Relaxed structures: BaHgSe2

A uniaxial stress strained BaHgSe2 along [100]. Positive strain is tensile. Indices refer to the conventional cell of the ordered crystal (Amm2). The atoms and the rest of the lattice relaxed, so that the only stress is the imposed one.

BaHgSe2 (Amm2), relaxed in PBEsol:
{"group": "Amm2", "cell": {"a": 4.353, "b": 11.465, "c": 9.712}, "sites": [["Ba", "4d", 0, 0.21, 0.0022], ["Hg", "2b", 0.5, 0, 0.2794], ["Hg", "2b", 0.5, 0, 0.6897], ["Se", "2a", 0, 0, 0.5361], ["Se", "2b", 0.5, 0, 0.9541], ["Se", "4e", 0.5, 0.2162, 0.2651]]}

BaHgSe2 (Amm2), relaxed in r2SCAN+D3(BJ)+SOC:
{"group": "Amm2", "cell": {"a": 4.364, "b": 11.584, "c": 9.838}, "sites": [["Ba", "4d", 0, 0.2103, 0.0009], ["Hg", "2b", 0.5, 0, 0.2782], ["Hg", "2b", 0.5, 0, 0.6917], ["Se", "2a", 0, 0, 0.5418], ["Se", "2b", 0.5, 0, 0.9519], ["Se", "4e", 0.5, 0.2129, 0.2642]]}

BaHgSe2 (Amm2), -1% uniaxial strain along [100], relaxed in r2SCAN:
{"group": "Amm2", "cell": {"a": 4.356, "b": 11.686, "c": 9.972}, "sites": [["Ba", "4d", 0, 0.211, 0.9997], ["Hg", "2b", 0.5, 0, 0.2783], ["Hg", "2b", 0.5, 0, 0.6944], ["Se", "2a", 0, 0, 0.5433], ["Se", "2b", 0.5, 0, 0.9522], ["Se", "4e", 0.5, 0.212, 0.2631]]}

BaHgSe2 (Amm2), -1% uniaxial strain along [100], relaxed in PBEsol:
{"group": "Amm2", "cell": {"a": 4.309, "b": 11.478, "c": 9.757}, "sites": [["Ba", "4d", 0, 0.2105, 0.002], ["Hg", "2b", 0.5, 0, 0.2795], ["Hg", "2b", 0.5, 0, 0.6915], ["Se", "2a", 0, 0, 0.536], ["Se", "2b", 0.5, 0, 0.9541], ["Se", "4e", 0.5, 0.2159, 0.2644]]}

BaHgSe2 (Amm2), -1% uniaxial strain along [100], relaxed in r2SCAN+D3(BJ)+SOC:
{"group": "Amm2", "cell": {"a": 4.32, "b": 11.594, "c": 9.884}, "sites": [["Ba", "4d", 0, 0.2108, 0.0008], ["Hg", "2b", 0.5, 0, 0.2782], ["Hg", "2b", 0.5, 0, 0.6933], ["Se", "2a", 0, 0, 0.5416], ["Se", "2b", 0.5, 0, 0.952], ["Se", "4e", 0.5, 0.2127, 0.2636]]}

BaHgSe2 (Amm2), +1% uniaxial strain along [100], relaxed in r2SCAN:
{"group": "Amm2", "cell": {"a": 4.444, "b": 11.663, "c": 9.886}, "sites": [["Ba", "4d", 0, 0.2101, 0.9998], ["Hg", "2b", 0.5, 0, 0.2783], ["Hg", "2b", 0.5, 0, 0.6913], ["Se", "2a", 0, 0, 0.5438], ["Se", "2b", 0.5, 0, 0.9521], ["Se", "4e", 0.5, 0.2125, 0.2643]]}

BaHgSe2 (Amm2), +1% uniaxial strain along [100], relaxed in PBEsol:
{"group": "Amm2", "cell": {"a": 4.396, "b": 11.451, "c": 9.666}, "sites": [["Ba", "4d", 0, 0.2096, 0.0024], ["Hg", "2b", 0.5, 0, 0.2793], ["Hg", "2b", 0.5, 0, 0.688], ["Se", "2a", 0, 0, 0.5361], ["Se", "2b", 0.5, 0, 0.954], ["Se", "4e", 0.5, 0.2166, 0.2658]]}

BaHgSe2 (Amm2), +1% uniaxial strain along [100], relaxed in r2SCAN+D3(BJ)+SOC:
{"group": "Amm2", "cell": {"a": 4.408, "b": 11.573, "c": 9.793}, "sites": [["Ba", "4d", 0, 0.2098, 0.001], ["Hg", "2b", 0.5, 0, 0.2783], ["Hg", "2b", 0.5, 0, 0.69], ["Se", "2a", 0, 0, 0.5419], ["Se", "2b", 0.5, 0, 0.9519], ["Se", "4e", 0.5, 0.2132, 0.2649]]}

BaHgSe2 (Amm2), +2% uniaxial strain along [100], relaxed in r2SCAN:
{"group": "Amm2", "cell": {"a": 4.488, "b": 11.651, "c": 9.843}, "sites": [["Ba", "4d", 0, 0.2098, 0.9998], ["Hg", "2b", 0.5, 0, 0.2783], ["Hg", "2b", 0.5, 0, 0.6898], ["Se", "2a", 0, 0, 0.544], ["Se", "2b", 0.5, 0, 0.9521], ["Se", "4e", 0.5, 0.2127, 0.265]]}

BaHgSe2 (Amm2), +2% uniaxial strain along [100], relaxed in PBEsol:
{"group": "Amm2", "cell": {"a": 4.44, "b": 11.438, "c": 9.62}, "sites": [["Ba", "4d", 0, 0.2092, 0.0026], ["Hg", "2b", 0.5, 0, 0.2792], ["Hg", "2b", 0.5, 0, 0.6862], ["Se", "2a", 0, 0, 0.536], ["Se", "2b", 0.5, 0, 0.9539], ["Se", "4e", 0.5, 0.2169, 0.2666]]}

BaHgSe2 (Amm2), +2% uniaxial strain along [100], relaxed in r2SCAN+D3(BJ)+SOC:
{"group": "Amm2", "cell": {"a": 4.451, "b": 11.562, "c": 9.748}, "sites": [["Ba", "4d", 0, 0.2094, 0.0011], ["Hg", "2b", 0.5, 0, 0.2783], ["Hg", "2b", 0.5, 0, 0.6884], ["Se", "2a", 0, 0, 0.542], ["Se", "2b", 0.5, 0, 0.9518], ["Se", "4e", 0.5, 0.2134, 0.2655]]}

BaHgSe2 (Amm2), +2% uniaxial strain along [100], other dimensions held, relaxed in r2SCAN:
{"group": "Amm2", "cell": {"a": 4.488, "b": 11.673, "c": 9.929}, "sites": [["Ba", "4d", 0, 0.2103, 0.9992], ["Hg", "2b", 0.5, 0, 0.2773], ["Hg", "2b", 0.5, 0, 0.6914], ["Se", "2a", 0, 0, 0.5463], ["Se", "2b", 0.5, 0, 0.9517], ["Se", "4e", 0.5, 0.2123, 0.2644]]}

BaHgSe2 (Amm2), +2% uniaxial strain along [100], other dimensions held, relaxed in PBEsol:
{"group": "Amm2", "cell": {"a": 4.44, "b": 11.464, "c": 9.712}, "sites": [["Ba", "4d", 0, 0.2097, 0.0018], ["Hg", "2b", 0.5, 0, 0.2783], ["Hg", "2b", 0.5, 0, 0.688], ["Se", "2a", 0, 0, 0.5387], ["Se", "2b", 0.5, 0, 0.9535], ["Se", "4e", 0.5, 0.2162, 0.2659]]}

BaHgSe2 (Amm2), +2% uniaxial strain along [100], other dimensions held, relaxed in r2SCAN+D3(BJ)+SOC:
{"group": "Amm2", "cell": {"a": 4.451, "b": 11.584, "c": 9.838}, "sites": [["Ba", "4d", 0, 0.2099, 0.0004], ["Hg", "2b", 0.5, 0, 0.2774], ["Hg", "2b", 0.5, 0, 0.69], ["Se", "2a", 0, 0, 0.5444], ["Se", "2b", 0.5, 0, 0.9514], ["Se", "4e", 0.5, 0.2129, 0.2649]]}
